Computed properties of SrCuBiS3 (P21/m)

The starting structure is a calculated one from the Alexandria database (agm005025800).

Method
We optimised the atoms and lattice with plane-wave r2SCAN in VASP, keeping the symmetry. We then ran the hybrid HSE06 (VASP) on the result. For comparison we relaxed it with PBEsol (GPAW) and the machine-learned potential MACE-MPA-0+D3(BJ).

Computing times, on virtual CPUs of a shared AMD EPYC server
Method | k-points | One run
r2SCAN (VASP) | 3×6×3 | not given
r2SCAN (GPAW) | 3×6×3 | 12 min on 8 CPUs
PBEsol (GPAW) | 3×6×3 | 3.2 min on 2 CPUs
HSE06 (VASP) | 2×4×2 | not given
MACE-MPA-0+D3(BJ) | n/a | under 1 s on 1 CPU
One run is the wall time to compute the 12-atom cell from scratch, at fixed geometry with those k-points, plus any analysis of its bands, orbitals and charges, which differs between methods. Semilocal runs correct the energies, forces and stresses of HSE06 (VASP) for a coarse k-mesh, and a single run's time leaves them out.

Spin-orbit coupling is left out of the properties listed below, though the crystal holds Bi. The formation energy's elemental references include the S8 molecule. The HSE06 k-mesh is coarse, which can put its gap about 0.05 eV off.

Properties
Property | r2SCAN | HSE06 | PBEsol | MACE-MPA-0+D3(BJ)
Band gap (eV) | 1.21 | 1.91 | 0.96 | n/a
Formation energy (eV/atom) | −1.060 | n/a | −0.958 | −1.028
Volume per atom (Å³) | 23.73 | n/a | 23.01 | 23.25
Bulk modulus (GPa) | n/a | n/a | n/a | 54

In r2SCAN the gap is nearly direct; the valence edge is mainly Cu d and S p; the conduction edge is mainly Bi p and S s.

Stability
At 0 K, MACE-MPA-0+D3(BJ) finds no imaginary vibration in a supercell of 24 atoms.

Structure
data_SrCuBiS3
_symmetry_space_group_name_H-M 'P21/m'
_symmetry_Int_Tables_number 11
_cell_length_a 8.473
_cell_length_b 3.974
_cell_length_c 8.667
_cell_angle_alpha 90
_cell_angle_beta 102.67
_cell_angle_gamma 90
loop_
_atom_site_label
_atom_site_fract_x
_atom_site_fract_y
_atom_site_fract_z
S1 0.8944 0.25 0.1361
S2 0.4279 0.25 0.1676
S3 0.2051 0.25 0.5068
Cu1 0.0802 0.75 0.5828
Sr1 0.1781 0.75 0.2358
Bi1 0.3338 0.25 0.8312